Crystal record: PtNiZn2 (Pmmm)

PtNiZn2 was modelled from PdNiZn2 (Pmmm; itself made from NiZn by substitution) by replacing Pd by Pt.

We optimised the atoms and lattice with plane-wave PBE, keeping the symmetry. For comparison we relaxed it with the machine-learned potential MACE-MPA-0 and r2SCAN.

Computing times, on virtual CPUs of a shared Intel Xeon (Granite Rapids) server
Method | k-points | One run
PBE | 14×12×7 | 86 s on 1 CPU
r2SCAN | 14×12×7 | 95 s on 1 CPU
MACE-MPA-0 | n/a | under 1 s on 1 CPU
One run is the wall time to compute the 4-atom cell from scratch, at fixed geometry with those k-points, plus any analysis of its bands, orbitals and charges, which differs between methods.

The density of states is a broadened average over interpolated bands, and can be 20% or more from the value at the Fermi level itself. The properties listed below are for a state with no moment on Ni. The k-mesh alone can make changes of about 3% in the density of states, so its trend here is hardly resolved.

Property | Method and value
Formation energy (eV/atom) | PBE gives −0.396, MACE-MPA-0 gives −0.402, r2SCAN gives −0.430
Volume per atom (Å³) | PBE gives 13.41, MACE-MPA-0 gives 13.47, r2SCAN gives 12.93
Bulk modulus (GPa) | PBE gives 159, MACE-MPA-0 gives 151
Density of states within 0.4 eV of E_F (states/eV per atom) | PBE gives 0.31, r2SCAN gives 0.27
Shear modulus (GPa) | PBE gives 63, MACE-MPA-0 gives 58

It has no band gap in PBE.

At 0 K, PBE finds no imaginary vibration at the zone centre.

The crystal is orthorhombic (Pmmm). Its primitive cell in POSCAR format:
PtNiZn2
1.0
2.8162 0 0
0 0 -3.4239
0 5.5632 0
Ni Zn Pt
1 2 1
Direct
0 0 0.5
0.5 0.5 0.2652
0.5 0.5 0.7348
0 0 0